Relaxed structures: MgV4O10

The amount of Cr in MgV4O10 was varied, by putting it in place of one V atom (8-fold site) in cells of 30 and 15 atoms. In each cell the atoms and the lattice relaxed.

MgV4O10 (Amm2), spin-polarized, relaxed in r2SCAN:
{"group": "Amm2", "cell": {"a": 11.183, "b": 3.601, "c": 10.024}, "sites": [["Mg", "2a", 0, 0, 0.9982], ["O", "2a", 0, 0, 0.4076], ["O", "2b", 0.5, 0, 0.8389], ["O", "4c", 0.1214, 0, 0.1487], ["O", "4c", 0.1698, 0, 0.8681], ["O", "4c", 0.3181, 0, 0.3513], ["O", "4c", 0.3665, 0, 0.0568], ["V", "4c", 0.1508, 0, 0.3071], ["V", "4c", 0.3514, 0, 0.9017]]}

MgV4O10 (Amm2), spin-polarized, relaxed in PBEsol:
{"group": "Amm2", "cell": {"a": 11.184, "b": 3.603, "c": 10.036}, "sites": [["Mg", "2a", 0, 0, 0.9999], ["O", "2a", 0, 0, 0.41], ["O", "2b", 0.5, 0, 0.8409], ["O", "4c", 0.121, 0, 0.1513], ["O", "4c", 0.1664, 0, 0.8658], ["O", "4c", 0.3157, 0, 0.3484], ["O", "4c", 0.364, 0, 0.0556], ["V", "4c", 0.1505, 0, 0.3097], ["V", "4c", 0.3509, 0, 0.8999]]}

Cr substituting for V (8-fold site) in MgV4O10 (Amm2), 12.5% Cr, spin-polarized, relaxed in r2SCAN:
30
Lattice="-0.0264 1.7926 5.0177 0.0002 -7.1919 0.0077 11.1606 -0.0003 -0.0586" pbc="T T T"
Mg 11.127 -3.592 -0.052
O 7.053 -3.573 0.499
O 7.087 -0.008 0.504
O 4.055 -3.616 0.588
O 4.129 0.025 0.551
O 9.816 -0.014 1.437
O 1.346 -3.592 1.484
O 9.779 -3.593 1.451
O 1.376 -0.017 1.485
V 9.46 -3.593 3.042
V 9.469 -0.013 3.023
V 1.667 -3.601 3.079
V 1.676 -0.004 3.082
O 5.569 -5.397 3.346
O 5.514 -1.804 3.386
O 3.54 -3.583 3.517
O 7.596 -3.593 3.479
O 3.542 -0.023 3.546
O 7.596 -0.011 3.452
O 9.247 -5.401 3.63
O 9.247 -1.8 3.641
O 1.898 -5.395 3.715
O 1.927 -1.805 3.716
V 3.917 -5.395 4.024
V 7.217 -5.401 3.972
V 7.152 -1.796 3.956
O -0.018 -3.595 4.105
Cr 3.834 -1.807 4.075
O -0.014 -0.011 4.095
Mg -0.002 -5.4 5.012

Cr substituting for V (8-fold site) in MgV4O10 (Amm2), 12.5% Cr, spin-polarized, relaxed in PBEsol:
30
Lattice="-0.0183 1.7904 5.0211 0 -7.1944 0.0117 11.1597 0.0002 -0.0406" pbc="T T T"
Mg 11.137 -3.593 -0.019
Mg 0.016 0 0
O 7.077 -3.578 0.502
O 4.089 0.024 0.548
O 7.117 0 0.519
O 4.027 -3.61 0.573
O 1.348 -3.598 1.513
O 9.788 -3.594 1.491
O 1.368 -0.013 1.511
O 9.817 -0.024 1.479
V 1.669 -3.607 3.109
V 9.468 -3.596 3.083
V 1.676 -0.004 3.107
V 9.474 -0.016 3.067
O 5.581 -5.402 3.393
O 5.511 -1.805 3.419
O 3.516 -3.577 3.508
O 7.621 -3.585 3.47
O 3.517 -0.035 3.53
O 7.623 -0.023 3.45
O 9.289 -5.404 3.636
O 1.87 -5.4 3.683
O 1.897 -1.807 3.692
O 9.288 -1.804 3.651
V 3.923 -5.399 4.018
V 7.238 -5.403 3.987
V 7.167 -1.799 3.957
O -0.007 -3.599 4.128
Cr 3.841 -1.808 4.053
O -0.003 -0.013 4.116

Cr substituting for V (8-fold site) in MgV4O10 (Amm2), 25% Cr, spin-polarized, relaxed in r2SCAN:
15
Lattice="0 3.5977 0 0.0567 -1.7988 -5.0327 -11.0935 0 0.1262" pbc="T T T"
Mg 0.018 1.799 -5.028
O -4.015 1.799 -4.468
O -6.966 1.799 -4.353
O -1.316 1.799 -3.518
O -9.68 1.799 -3.433
V -1.652 1.799 -1.929
V -9.385 1.799 -1.832
O -5.573 0 -1.579
O -3.523 1.799 -1.492
O -7.521 1.799 -1.374
O -1.874 0 -1.299
O -9.119 0 -1.218
V -3.93 0 -0.994
Cr -7.218 0 -0.852
O -11.052 1.799 -0.793

Cr substituting for V (8-fold site) in MgV4O10 (Amm2), 25% Cr, spin-polarized, relaxed in PBEsol (doubtful):
15
Lattice="0 3.5939 0 0.0473 -1.797 -5.0356 -11.0706 0 0.1058" pbc="T T T"
Mg 0.041 1.797 -5.026
O -3.986 1.797 -4.495
O -6.967 1.797 -4.371
O -1.311 1.797 -3.508
O -9.661 1.797 -3.429
V -1.658 1.797 -1.922
V -9.373 1.797 -1.824
O -5.579 0 -1.553
O -3.514 1.797 -1.554
O -7.531 1.797 -1.369
O -1.839 0 -1.348
O -9.145 0 -1.237
V -3.917 0 -1.026
Cr -7.211 0 -0.867
O -11.048 1.797 -0.803
